Relaxed structures: CdTe

Biaxial strain was applied to CdTe in the (001) plane. Positive strain is tensile. The atoms and the rest of the lattice relaxed, so that the only stress is the imposed one.

CdTe (F-43m), +0.5% biaxial strain in the (001) plane, relaxed in PBE (ABINIT):
{"group": "I-4m2", "cell": {"a": 4.706, "c": 6.577}, "sites": [["Cd", "2a", 0, 0, 0], ["Te", "2d", 0, 0.5, 0.75]]}

CdTe (F-43m), +1% biaxial strain in the (001) plane, relaxed in PBE (ABINIT):
{"group": "I-4m2", "cell": {"a": 4.729, "c": 6.534}, "sites": [["Cd", "2a", 0, 0, 0], ["Te", "2d", 0, 0.5, 0.75]]}

CdTe (F-43m), +1.5% biaxial strain in the (001) plane, relaxed in PBE (ABINIT):
{"group": "I-4m2", "cell": {"a": 4.753, "c": 6.491}, "sites": [["Cd", "2a", 0, 0, 0], ["Te", "2d", 0, 0.5, 0.75]]}

CdTe (F-43m), +1.5% biaxial strain in the (001) plane, other dimensions held, relaxed in PBE (ABINIT):
{"group": "I-4m2", "cell": {"a": 4.753, "c": 6.622}, "sites": [["Cd", "2a", 0, 0, 0], ["Te", "2d", 0, 0.5, 0.75]]}
